TaZrC (P31m)

This crystal was derived from TaNbC (P31m; itself made from Ta2N by substitution) by replacing Nb by Zr.

How was it computed?
Structure relaxed by r2SCAN in our DFT code. Relaxed separately: the hybrid HSE06 (our DFT code).

Computing times, on virtual CPUs of a shared AMD EPYC server
Method | k-points | One run
r2SCAN (our DFT code) | 7×7×6 | 70 s on 1 CPU
r2SCAN+SOC (our DFT code) | 7×7×6 | 2.1 min on 1 CPU
HSE06 (our DFT code) | 7×7×6 | 69 s on 6 CPUs
One run is the wall time to compute the 9-atom cell from scratch, at fixed geometry with those k-points, plus any analysis of its bands, orbitals and charges, which differs between methods.

The formation energy's elemental references include diamond-cubic C. The resistivity is only the part that phonons cause in a perfect, ordered crystal, by the Boltzmann equation with harmonic phonons and no thermal expansion. In tests, half of 74 compounds measured 1.1 to 2 times r2SCAN's value, or 1.2 to 2.1 times PBEsol's, in part from their defects. A quarter measured more, carbides often several times as much, and a few about a third less than was computed. Spin-orbit coupling is left out, and can matter with Ta: in tests with Ta, W, Re, Ir and Pt, leaving it out put the resistivity 4 to 36% low. With a mean free path under about 3 nm a real metal's resistivity begins to saturate. That is left out, and may be why PBEsol puts titanium's and vanadium's about 25% high. Vanadium's is 60% high in r2SCAN, which makes its coupling too strong. The mean over directions is the inverse of the mean conductivity, and is near a polycrystal's value. HSE06 tends to make a metal's bands too wide and its moments too large, so a GGA is often nearer to measurement.

Where are the atoms?
The crystal is trigonal (P31m). Its primitive cell in extended XYZ format, in Å:
9
Lattice="5.5639 0 0 -2.782 4.8185 0 0 0 5.1271" pbc="T T T"
C 2.782 1.606 2.672
C 0 3.212 2.672
C 0 0 5.022
Zr 0.928 1.607 1.278
Zr -1.854 3.212 1.278
Zr 3.708 0 1.278
Ta 1.849 3.203 3.812
Ta -0.933 1.616 3.812
Ta 1.866 0 3.812

What does the calculation predict?
Property | r2SCAN | HSE06
Formation energy (eV/atom) | −0.616 | −0.623
Volume per atom (Å³) | 15.27 | 15.13
Resistivity from phonons at 300 K (mean over directions), in μΩ cm | 120.7 | n/a

It has no band gap in r2SCAN, and the states at the Fermi level are mainly Zr d and Ta d. It has none in HSE06 either. GAM in the program VASP disagrees on the formation energy, giving −0.135 eV/atom.

What is known of its stability?
At 0 K, r2SCAN finds no imaginary vibration in a supercell of 108 atoms.